Crystal record: KRbLaYS4 (P2/m)

This crystal was derived from Rb2LaYTe4 (P2/m) by replacing 50% of the Rb by K in an ordered pattern, then replacing Te by S.

How was it computed?
The geometry is from r2SCAN (our DFT code, 500 eV cutoff) under symmetry constraints. Single-point runs followed with G0W0@r2SCAN (VASP). Values from PBEsol (our DFT code) follow a separate relaxation.

Computing times, on virtual CPUs of a shared AMD EPYC server
Method | k-points | One run
r2SCAN (our DFT code) | 4×6×3 | 42 s on 1 CPU
PBEsol (our DFT code) | 4×6×3 | 24 s on 1 CPU
r2SCAN+rVV10 (our DFT code) | 4×6×3 | 35 s on 1 CPU
HISS (our DFT code) | 2×4×2 | 60 s on 1 CPU
HSE06 (our DFT code) | 2×4×2 | 48 s on 1 CPU
G0W0@r2SCAN (VASP) | 2×4×2 | not given
evGW@r2SCAN (VASP) | 2×4×2 | not given
One run is the wall time to compute the 8-atom cell from scratch, at fixed geometry with those k-points, plus any analysis of its bands, orbitals and charges, which differs between methods. Semilocal runs correct the energies, forces and stresses of HISS (our DFT code) and HSE06 (our DFT code) for a coarse k-mesh, and a single run's time leaves them out.

The G0W0@r2SCAN gap is rough, as its basis and k-mesh aren't fully converged. The formation energy's elemental references include the S8 molecule.

What does the calculation predict?
Property | r2SCAN | G0W0@r2SCAN | PBEsol
Band gap (eV) | 2.82 | 3.89 | 2.30
Formation energy (eV/atom) | −2.189 | n/a | −1.915
Volume per atom (Å³) | 28.51 | n/a | 27.51
Mean static permittivity | 12.1 | n/a | 13.0
Bulk modulus (GPa) | n/a | n/a | 43
Harmonic-mean hole mass (m_e) | 0.72 | n/a | 0.65

In r2SCAN the gap is nearly direct; the valence edge is mainly S p; the conduction edge is mainly Y d and La d. evGW@r2SCAN tends to overestimate gaps. The self-consistent evGW@r2SCAN in the program VASP gives a band gap of 4.37 eV.

What is known of its stability?
At 0 K, r2SCAN finds no imaginary vibration at the zone centre.

Where are the atoms?
data_KRbLaYS4
_symmetry_space_group_name_H-M 'P2/m'
_symmetry_Int_Tables_number 10
_cell_length_a 7.249
_cell_length_b 4.185
_cell_length_c 7.901
_cell_angle_alpha 90
_cell_angle_beta 107.88
_cell_angle_gamma 90
loop_
_atom_site_label
_atom_site_fract_x
_atom_site_fract_y
_atom_site_fract_z
K1 0 0 0
Rb1 0.5 0.5 0
Y1 0.5 0 0.5
S1 0.2444 0 0.7004
S2 0.2758 0.5 0.3009
La1 0 0.5 0.5